Relaxed structures: WMoPt2

In WMoPt2, one Pt atom in 16 was replaced by Zn, Ag or Au. All runs used one cell of 32 atoms, in which the atoms and the lattice relaxed.

WMoPt2 (P4/mmm), relaxed in r2SCAN:
{"group": "P4/mmm", "cell": {"a": 3.837, "c": 4.134}, "sites": [["Mo", "1c", 0.5, 0.5, 0], ["Pt", "2e", 0, 0.5, 0.5], ["W", "1a", 0, 0, 0]]}

WMoPt2 (P4/mmm), relaxed in PBEsol:
{"group": "P4/mmm", "cell": {"a": 3.825, "c": 4.098}, "sites": [["Mo", "1c", 0.5, 0.5, 0], ["Pt", "2e", 0, 0.5, 0.5], ["W", "1a", 0, 0, 0]]}

WMoPt2 (P4/mmm), relaxed in r2SCAN+D3(BJ):
{"group": "P4/mmm", "cell": {"a": 3.82, "c": 4.118}, "sites": [["Mo", "1c", 0.5, 0.5, 0], ["Pt", "2e", 0, 0.5, 0.5], ["W", "1a", 0, 0, 0]]}

WMoPt2 (P4/mmm), relaxed in HSE06:
{"group": "P4/mmm", "cell": {"a": 3.808, "c": 4.144}, "sites": [["Mo", "1c", 0.5, 0.5, 0], ["Pt", "2e", 0, 0.5, 0.5], ["W", "1a", 0, 0, 0]]}

Zn substituting for Pt in WMoPt2 (P4/mmm), 1 in 16, relaxed in r2SCAN:
{"group": "Fmmm", "cell": {"a": 8.28, "b": 15.278, "c": 15.358}, "sites": [["Mo", "16k", 0.25, 0.1257, 0.25], ["Mo", "16o", 0.2493, 0.1233, 0], ["Pt", "4a", 0, 0, 0], ["Pt", "8c", 0, 0.25, 0.25], ["Pt", "8h", 0, 0.2494, 0.5], ["Pt", "8i", 0, 0, 0.2501], ["Pt", "16m", 0, 0.1239, 0.3756], ["Pt", "16m", 0, 0.1259, 0.1256], ["W", "16j", 0.25, 0.25, 0.1252], ["W", "16n", 0.2484, 0, 0.1247], ["Zn", "4b", 0, 0, 0.5]]}

Zn substituting for Pt in WMoPt2 (P4/mmm), 1 in 16, relaxed in PBEsol:
{"group": "Fmmm", "cell": {"a": 8.211, "b": 15.235, "c": 15.306}, "sites": [["Mo", "16k", 0.25, 0.1256, 0.25], ["Mo", "16o", 0.2495, 0.1233, 0], ["Pt", "4a", 0, 0, 0], ["Pt", "8c", 0, 0.25, 0.25], ["Pt", "8h", 0, 0.2495, 0.5], ["Pt", "8i", 0, 0, 0.25], ["Pt", "16m", 0, 0.1241, 0.3754], ["Pt", "16m", 0, 0.1258, 0.1256], ["W", "16j", 0.25, 0.25, 0.1251], ["W", "16n", 0.2486, 0, 0.1247], ["Zn", "4b", 0, 0, 0.5]]}

Zn substituting for Pt in WMoPt2 (P4/mmm), 1 in 16, relaxed in HSE06:
{"group": "Fmmm", "cell": {"a": 8.29, "b": 15.173, "c": 15.27}, "sites": [["Mo", "16k", 0.25, 0.1259, 0.25], ["Mo", "16o", 0.2488, 0.123, 0], ["Pt", "4a", 0, 0, 0], ["Pt", "8c", 0, 0.25, 0.25], ["Pt", "8h", 0, 0.2492, 0.5], ["Pt", "8i", 0, 0, 0.2501], ["Pt", "16m", 0, 0.1243, 0.3752], ["Pt", "16m", 0, 0.1262, 0.1258], ["W", "16j", 0.25, 0.25, 0.1254], ["W", "16n", 0.2478, 0, 0.1246], ["Zn", "4b", 0, 0, 0.5]]}

Ag substituting for Pt in WMoPt2 (P4/mmm), 1 in 16, relaxed in r2SCAN:
{"group": "Fmmm", "cell": {"a": 8.276, "b": 15.338, "c": 15.392}, "sites": [["Ag", "4b", 0, 0, 0.5], ["Mo", "16k", 0.25, 0.1252, 0.25], ["Mo", "16o", 0.2484, 0.125, 0], ["Pt", "4a", 0, 0, 0], ["Pt", "8c", 0, 0.25, 0.25], ["Pt", "8h", 0, 0.2489, 0.5], ["Pt", "8i", 0, 0, 0.2508], ["Pt", "16m", 0, 0.1256, 0.1255], ["Pt", "16m", 0, 0.1262, 0.3735], ["W", "16j", 0.25, 0.25, 0.1251], ["W", "16n", 0.2478, 0, 0.1256]]}

Ag substituting for Pt in WMoPt2 (P4/mmm), 1 in 16, relaxed in PBEsol:
{"group": "Fmmm", "cell": {"a": 8.207, "b": 15.291, "c": 15.337}, "sites": [["Ag", "4b", 0, 0, 0.5], ["Mo", "16k", 0.25, 0.1251, 0.25], ["Mo", "16o", 0.2486, 0.125, 0], ["Pt", "4a", 0, 0, 0], ["Pt", "8c", 0, 0.25, 0.25], ["Pt", "8h", 0, 0.249, 0.5], ["Pt", "8i", 0, 0, 0.2507], ["Pt", "16m", 0, 0.1256, 0.1255], ["Pt", "16m", 0, 0.1263, 0.3735], ["W", "16j", 0.25, 0.25, 0.125], ["W", "16n", 0.248, 0, 0.1255]]}

Ag substituting for Pt in WMoPt2 (P4/mmm), 1 in 16, relaxed in HSE06:
{"group": "Fmmm", "cell": {"a": 8.283, "b": 15.236, "c": 15.296}, "sites": [["Ag", "4b", 0, 0, 0.5], ["Mo", "16k", 0.25, 0.1252, 0.25], ["Mo", "16o", 0.2483, 0.1249, 0], ["Pt", "4a", 0, 0, 0], ["Pt", "8c", 0, 0.25, 0.25], ["Pt", "8h", 0, 0.2487, 0.5], ["Pt", "8i", 0, 0, 0.2508], ["Pt", "16m", 0, 0.1259, 0.1256], ["Pt", "16m", 0, 0.1266, 0.3732], ["W", "16j", 0.25, 0.25, 0.1251], ["W", "16n", 0.2478, 0, 0.1255]]}

Au substituting for Pt in WMoPt2 (P4/mmm), 1 in 16, relaxed in r2SCAN:
{"group": "Fmmm", "cell": {"a": 8.277, "b": 15.355, "c": 15.387}, "sites": [["Au", "4a", 0, 0, 0], ["Mo", "16k", 0.25, 0.125, 0.25], ["Mo", "16o", 0.2484, 0.1254, 0.5], ["Pt", "4b", 0, 0, 0.5], ["Pt", "8c", 0, 0.25, 0.25], ["Pt", "8h", 0, 0.2492, 0], ["Pt", "8i", 0, 0, 0.2493], ["Pt", "16m", 0, 0.1254, 0.3746], ["Pt", "16m", 0, 0.1266, 0.1266], ["W", "16j", 0.25, 0.25, 0.1249], ["W", "16n", 0.2478, 0, 0.3742]]}

Au substituting for Pt in WMoPt2 (P4/mmm), 1 in 16, relaxed in PBEsol:
{"group": "Fmmm", "cell": {"a": 8.207, "b": 15.307, "c": 15.336}, "sites": [["Au", "4b", 0, 0, 0.5], ["Mo", "16k", 0.25, 0.1249, 0.25], ["Mo", "16o", 0.2485, 0.1254, 0], ["Pt", "4a", 0, 0, 0], ["Pt", "8c", 0, 0.25, 0.25], ["Pt", "8h", 0, 0.2492, 0.5], ["Pt", "8i", 0, 0, 0.2507], ["Pt", "16m", 0, 0.1254, 0.1253], ["Pt", "16m", 0, 0.1265, 0.3734], ["W", "16j", 0.25, 0.25, 0.1249], ["W", "16n", 0.2479, 0, 0.1258]]}

Au substituting for Pt in WMoPt2 (P4/mmm), 1 in 16, relaxed in r2SCAN+D3(BJ):
{"group": "Fmmm", "cell": {"a": 8.245, "b": 15.29, "c": 15.321}, "sites": [["Au", "4a", 0, 0, 0], ["Mo", "16k", 0.25, 0.125, 0.25], ["Mo", "16o", 0.2485, 0.1253, 0.5], ["Pt", "4b", 0, 0, 0.5], ["Pt", "8c", 0, 0.25, 0.25], ["Pt", "8h", 0, 0.2492, 0], ["Pt", "8i", 0, 0, 0.2493], ["Pt", "16m", 0, 0.1255, 0.3746], ["Pt", "16m", 0, 0.1265, 0.1265], ["W", "16j", 0.25, 0.25, 0.125], ["W", "16n", 0.2479, 0, 0.3743]]}

Au substituting for Pt in WMoPt2 (P4/mmm), 1 in 16, relaxed in HSE06:
{"group": "Fmmm", "cell": {"a": 8.282, "b": 15.256, "c": 15.289}, "sites": [["Au", "4a", 0, 0, 0], ["Mo", "16k", 0.25, 0.125, 0.25], ["Mo", "16o", 0.2485, 0.1253, 0.5], ["Pt", "4b", 0, 0, 0.5], ["Pt", "8c", 0, 0.25, 0.25], ["Pt", "8h", 0, 0.249, 0], ["Pt", "8i", 0, 0, 0.2493], ["Pt", "16m", 0, 0.1258, 0.3745], ["Pt", "16m", 0, 0.127, 0.127], ["W", "16j", 0.25, 0.25, 0.125], ["W", "16n", 0.248, 0, 0.3743]]}
